Relaxed structures: GeBi2Te4

In a sheet of GeBi2Te4, one Te atom in 16 (3-fold site) was replaced by Br, Sb or I. All runs used one cell of 28 atoms, in which the atoms and the in-plane lattice relaxed.

Br substituting for Te (3-fold site) in a sheet of GeBi2Te4, 1 in 16, spin-polarized, relaxed in PBE (GPAW):
28
Lattice="8.789 0 0 -4.3945 7.6115 0 0 0 24.0295" pbc="T T F"
Te -2.172 3.82 6.543
Te 2.172 3.82 6.543
Te 0 7.583 6.543
Br 0 0 6.61
Bi 4.395 2.537 8.223
Bi 0 2.6 8.319
Bi -2.143 6.311 8.319
Bi 2.143 6.311 8.319
Te 0 5.074 10.215
Te 2.208 1.275 10.347
Te 6.581 1.275 10.347
Te 4.394 5.062 10.347
Ge 0 0 11.965
Ge 4.394 0.067 12.065
Ge 2.255 3.772 12.065
Ge 6.534 3.772 12.065
Te 0 2.531 13.643
Te -2.202 6.346 13.643
Te 2.202 6.346 13.643
Te 4.395 2.537 13.655
Bi 0 5.074 15.72
Bi 2.178 1.257 15.781
Bi 6.611 1.257 15.781
Bi 4.394 5.097 15.781
Te 0 0 17.514
Te -2.18 3.816 17.472
Te 2.18 3.816 17.472
Te 0 7.591 17.472

Sb substituting for Te (3-fold site) in a sheet of GeBi2Te4, 1 in 16, spin-polarized, relaxed in PBE (GPAW):
28
Lattice="8.7118 0 0 -4.3559 7.5447 0 0 0 24.0295" pbc="T T F"
Sb 0 0 6.422
Te 4.356 0.012 6.478
Te 2.188 3.766 6.478
Te 6.523 3.766 6.478
Bi 0 2.46 8.16
Bi 4.356 2.515 8.242
Bi -2.225 6.314 8.16
Bi 2.225 6.314 8.16
Te 2.183 1.26 10.359
Te 6.529 1.26 10.359
Te 4.356 5.024 10.359
Te 0 5.03 10.459
Ge 0 0 12.001
Ge -2.161 3.782 12.005
Ge 2.161 3.782 12.005
Ge 0 7.525 12.005
Te 0 2.495 13.696
Te 4.356 2.515 13.728
Te -2.195 6.297 13.696
Te 2.195 6.297 13.696
Bi 2.179 1.258 15.807
Bi 6.533 1.258 15.807
Bi 0 5.03 15.803
Bi 4.356 5.029 15.807
Te 0 0 17.566
Te -2.168 3.778 17.559
Te 2.168 3.778 17.559
Te 0 7.533 17.559

I substituting for Te (3-fold site) in a sheet of GeBi2Te4, 1 in 16, relaxed in PBE (GPAW):
28
Lattice="8.8105 0 0 -4.4052 7.6301 0 0 0 24.0295" pbc="T T F"
I 0 0 6.38
Te -2.167 3.835 6.574
Te 2.167 3.835 6.574
Te 0 7.589 6.574
Bi 4.405 2.543 8.235
Bi 0 2.63 8.362
Bi -2.127 6.315 8.362
Bi 2.127 6.315 8.362
Te 0 5.087 10.273
Te 2.211 1.277 10.356
Te 6.599 1.277 10.356
Te 4.405 5.077 10.356
Ge 0 0 11.957
Ge 4.405 0.073 12.078
Ge 2.266 3.779 12.078
Ge 6.545 3.779 12.078
Te 0 2.55 13.635
Te -2.197 6.355 13.635
Te 2.197 6.355 13.635
Te 4.405 2.543 13.68
Bi 0 5.087 15.717
Bi 2.181 1.259 15.767
Bi 6.63 1.259 15.767
Bi 4.405 5.112 15.767
Te 4.405 0.004 17.449
Te 2.206 3.813 17.449
Te 6.604 3.813 17.449
Te 0 0 17.513
